Relaxed structures: IrPt2NiAl4

The amount of Cd in IrPt2NiAl4 was varied, by putting it in place of one Al atom (next to 6 Al, 2 Ir and 6 Pt) in cells of 32, 16 and 8 atoms. In each cell the atoms and the lattice relaxed.

Cd substituting for Al (next to 6 Al, 2 Ir and 6 Pt) in IrPt2NiAl4 (Pmm2), 6.25% Cd, relaxed in PBEsol (VASP):
{"group": "Fmm2", "cell": {"a": 8.6, "b": 11.813, "c": 17.305}, "sites": [["Al", "4a", 0, 0, 0.1286], ["Al", "4a", 0, 0, 0.3721], ["Al", "4a", 0, 0, 0.625], ["Al", "8b", 0.25, 0.25, 0.0038], ["Al", "8b", 0.25, 0.25, 0.242], ["Al", "8c", 0, 0.2444, 0.8741], ["Al", "8c", 0, 0.2453, 0.6286], ["Al", "8d", 0.2457, 0, 0.0056], ["Al", "8d", 0.2498, 0, 0.743], ["Cd", "4a", 0, 0, 0.8825], ["Ir", "8c", 0, 0.1251, 0.7452], ["Ir", "8c", 0, 0.1254, 0.2474], ["Ni", "16e", 0.2484, 0.1242, 0.1264], ["Pt", "8c", 0, 0.1208, 0.5007], ["Pt", "8c", 0, 0.1343, 0.0141], ["Pt", "16e", 0.2376, 0.1287, 0.3693]]}

Cd substituting for Al (next to 6 Al, 2 Ir and 6 Pt) in IrPt2NiAl4 (Pmm2), 12.5% Cd, relaxed in PBEsol (VASP):
16
Lattice="-2.941 4.3279 0 -2.941 -4.3279 0 2.941 0 8.785" pbc="T T T"
Cd -1.471 -2.164 0.139
Al -4.412 0.006 2.218
Al -1.471 -0.006 2.218
Pt -2.984 -2.164 2.458
Pt -2.898 2.164 2.458
Ni -2.941 0 4.393
Ni 0 0 4.393
Al -1.471 -2.164 4.473
Al -1.471 2.164 4.494
Al -1.471 0.009 6.43
Al 1.471 -0.009 6.43
Ir -0.017 -2.164 6.499
Ir 0.017 2.164 6.499
Pt -2.941 0 8.597
Pt 0 0 8.597
Al -1.471 -2.164 8.77

Cd substituting for Al (next to 6 Al, 2 Ir and 6 Pt) in IrPt2NiAl4 (Pmm2), 25% Cd, relaxed in PBEsol (VASP):
8
Lattice="2.9161 0 0 0 4.3612 0 0 0 9.0432" pbc="T T T"
Cd 1.458 2.181 0.184
Al 1.458 0 2.282
Pt 0 2.181 2.637
Ni 0 0 4.515
Al 1.458 2.181 4.656
Al 1.458 0 6.576
Ir 0 2.181 6.636
Pt 0 0 8.686
